Crystal record: MgCo2Zn7O10 (P3m1)

The starting structure is that of CoZn4O5 (P3m1), with the Zn on one of its sites replaced by Mg.

VASP relaxed the atoms and the lattice in PBE+U, with PBE PAW potentials (O, Mg, Co, Zn), a 520 eV cutoff, Gaussian smearing of 0.05 eV, U = 3.32 eV on Co d and 8×8×1 k-points along the computed cell's own vectors. r2SCAN was run once at that geometry, with no U, from the same starting spins. The spins are collinear and spin–orbit coupling is left out, so no moment has an orbital part. An atom's moment is the part within a sphere round it, so the atoms' moments needn't add up to the cell's. In a test, such moments on V to Ni lay typically 0.2 to 0.4 μB from measured ordered moments. In a test, a search of spin orders like the one below ended with antiparallel spins for three in four known antiferromagnets, and with parallel ones for seven in eight ferromagnets.

Computing times, on virtual CPUs of a shared server
Method | k-points | Work | Runs | Total CPU time
PBE+U (VASP) | 8×8×1 | 1 cell of 20 atoms, relaxed | 3 | 72 min
r2SCAN (VASP) | 8×8×1 | 1 cell of 20 atoms, fixed geometry | 1 | 48 min
A total includes any relaxation, mostly from another method's geometry, and further runs for band edges, spin states, other properties or references, whose cells and meshes can differ.

The PBE+U formation energy is against the pure elements, each relaxed by the same method but with no U on Co. It includes the fitted corrections of Wang et al. (2021) that the Materials Project uses: −0.687 eV for each O and −1.638 eV for each Co. In a test on known compounds, such values lay typically 0.05 eV per atom from measured enthalpies, and over 0.18 in one case of ten. It doesn't show whether the crystal is stable against other compounds.

The crystal is trigonal, P3m1 (No. 156), with a = 3.289 Å, c = 26.404 Å. These and the sites are of the conventional cell, and the computed one has 20 atoms.

Element | Site | Position | Spin moment in PBE+U (μB) | Spin moment in r2SCAN (μB)
O | 1a | 0, 0, 0.0230 | 0.13 | 0.18
O | 1a | 0, 0, 0.2214 | 0.00 | 0.00
O | 1a | 0, 0, 0.4220 | 0.00 | 0.00
O | 1a | 0, 0, 0.6228 | 0.00 | 0.00
O | 1a | 0, 0, 0.8230 | 0.13 | 0.19
O | 1b | 1/3, 2/3, 0.1238 | 0.00 | 0.00
O | 1b | 1/3, 2/3, 0.3216 | 0.00 | 0.00
O | 1b | 1/3, 2/3, 0.5224 | 0.00 | 0.00
O | 1b | 1/3, 2/3, 0.7232 | 0.04 | 0.05
O | 1b | 1/3, 2/3, 0.9232 | 0.04 | 0.06
Mg | 1b | 1/3, 2/3, 0.1994 | 0.00 | 0.00
Co | 1b | 1/3, 2/3, 0.7991 | 2.70 | 2.64
Co | 1b | 1/3, 2/3, 0.9992 | 2.70 | 2.64
Zn | 1a | 0, 0, 0.0989 | 0.00 | 0.00
Zn | 1a | 0, 0, 0.2973 | 0.00 | 0.00
Zn | 1a | 0, 0, 0.4982 | 0.00 | 0.00
Zn | 1a | 0, 0, 0.6990 | 0.01 | 0.01
Zn | 1a | 0, 0, 0.8990 | 0.01 | 0.01
Zn | 1b | 1/3, 2/3, 0.3978 | 0.00 | 0.00
Zn | 1b | 1/3, 2/3, 0.5986 | 0.00 | 0.00

Net spin moment of the 20-atom cell: PBE+U gives 6.00 μB, r2SCAN gives 6.04 μB
Formation energy: PBE+U gives −1.803 eV/atom
Volume: PBE+U gives 12.37 Å³ per atom

In PBE+U the state given has parallel spins, and a gap at the computed k-points. Its spins started with sizes of 4 μB on Co. The crystal was first relaxed from a start with parallel spins, and one other pattern of signs was then tried at that geometry. The first state is the one given. The other had antiparallel spins that cancel, and lay within 1 meV per atom of Co of it, above or below. So small a difference leaves the true order open. The relaxation kept the symmetry of the atoms and their starting spins. Any distortions of under 0.02 Å were then averaged out.